Relaxed structures: WVS3Te

In WVS3Te, every W atom was replaced by Mo or Re. Each began in the structure of WVS3Te, and the atoms and the lattice relaxed within its symmetry.

WVS3Te (Pmn21), relaxed in optB88-vdW (CP2K):
{"group": "Pmn2_1", "cell": {"a": 3.309, "b": 5.692, "c": 12.867}, "sites": [["S", "2a", 0, 0.0777, 0.3651], ["S", "2a", 0, 0.4358, 0.6393], ["S", "2a", 0, 0.4368, 0.8747], ["Te", "2a", 0, 0.0746, 0.1073], ["V", "2a", 0, 0.42, 0.2565], ["W", "2a", 0, 0.1127, 0.7571]]}

MoVS3Te (Pmn21), relaxed in optB88-vdW (CP2K):
{"group": "Pmn2_1", "cell": {"a": 3.305, "b": 5.701, "c": 12.829}, "sites": [["Mo", "2a", 0, 0.1072, 0.7566], ["S", "2a", 0, 0.0796, 0.3662], ["S", "2a", 0, 0.4365, 0.8741], ["S", "2a", 0, 0.437, 0.6401], ["Te", "2a", 0, 0.0751, 0.1058], ["V", "2a", 0, 0.4168, 0.2572]]}

ReVS3Te (Pmn21), relaxed in optB88-vdW (CP2K):
{"group": "Pmn2_1", "cell": {"a": 3.245, "b": 5.599, "c": 13.023}, "sites": [["Re", "2a", 0, 0.0945, 0.7567], ["S", "2a", 0, 0.0891, 0.3661], ["S", "2a", 0, 0.4198, 0.6405], ["S", "2a", 0, 0.4227, 0.8733], ["Te", "2a", 0, 0.0865, 0.108], ["V", "2a", 0, 0.425, 0.2555]]}
